Relaxed structures: CoAu3Cu2Sn6

Films of CoAu3Cu2Sn6 with (10-10) faces were cut to different thicknesses. Each has the bulk's composition, and bare surfaces. Indices refer to the conventional cell of the ordered crystal (P-3m1). The in-plane lattice was held at the bulk's, and all atoms relaxed.

The (10-10) surface of CoAu3Cu2Sn6 (P-3m1), 3.6 Å film, relaxed in PBEsol:
12
Lattice="4.1665 0 0 0 15.9295 0 0 0 15.4054" pbc="T T F"
Sn 0 12.131 6.508
Sn 0 6.537 6.557
Sn 0 1.297 7.107
Au 2.083 10.752 7.644
Cu 2.083 13.357 7.642
Co 2.083 0 7.703
Au 2.083 7.965 7.703
Cu 2.083 2.573 7.763
Au 2.083 5.177 7.761
Sn 0 14.633 8.298
Sn 0 9.393 8.849
Sn 0 3.798 8.897

The (10-10) surface of CoAu3Cu2Sn6 (P-3m1), 7.2 Å film, relaxed in PBEsol:
24
Lattice="4.1665 0 0 0 15.9295 0 0 0 19.0136" pbc="T T F"
Sn 0 6.635 6.361
Sn 0 12.436 6.732
Sn 0 1.096 6.892
Cu 2.083 2.516 7.631
Au 2.083 5.181 7.558
Au 2.083 8.038 7.617
Co 2.083 0.045 7.841
Au 2.083 10.876 7.788
Cu 2.083 13.489 7.948
Sn 0 3.813 8.668
Sn 0 9.352 8.894
Sn 0 14.758 8.909
Sn 2.083 1.172 10.105
Sn 2.083 6.578 10.12
Sn 2.083 12.116 10.345
Cu 0 2.441 11.065
Au 0 5.053 11.225
Co 0 15.884 11.172
Au 0 7.892 11.396
Cu 0 13.413 11.383
Au 0 10.749 11.456
Sn 2.083 14.834 12.121
Sn 2.083 3.493 12.281
Sn 2.083 9.295 12.652

The (10-10) surface of CoAu3Cu2Sn6 (P-3m1), 10.8 Å film, relaxed in PBEsol:
36
Lattice="4.1665 0 0 0 15.9295 0 0 0 22.6217" pbc="T T F"
Sn 0 6.569 6.46
Sn 0 12.51 6.653
Sn 0 1.01 6.925
Au 2.083 5.124 7.637
Au 2.083 8.04 7.609
Cu 2.083 2.461 7.726
Au 2.083 10.889 7.716
Cu 2.083 13.503 7.895
Co 2.083 15.916 7.878
Sn 0 3.738 8.754
Sn 0 9.409 8.813
Sn 0 14.709 9.033
Sn 2.083 1.094 10.144
Sn 2.083 6.593 10.053
Sn 2.083 12.232 10.221
Cu 0 2.467 11.157
Co 0 0 11.311
Au 0 5.111 11.265
Au 0 7.965 11.311
Au 0 10.819 11.357
Cu 0 13.462 11.464
Sn 2.083 3.697 12.401
Sn 2.083 14.836 12.478
Sn 2.083 9.337 12.569
Sn 0 1.221 13.589
Sn 0 6.52 13.809
Sn 0 12.192 13.868
Co 2.083 0.014 14.744
Cu 2.083 2.426 14.727
Au 2.083 5.041 14.906
Cu 2.083 13.469 14.896
Au 2.083 7.889 15.013
Au 2.083 10.806 14.985
Sn 0 14.919 15.696
Sn 0 3.42 15.969
Sn 0 9.361 16.161
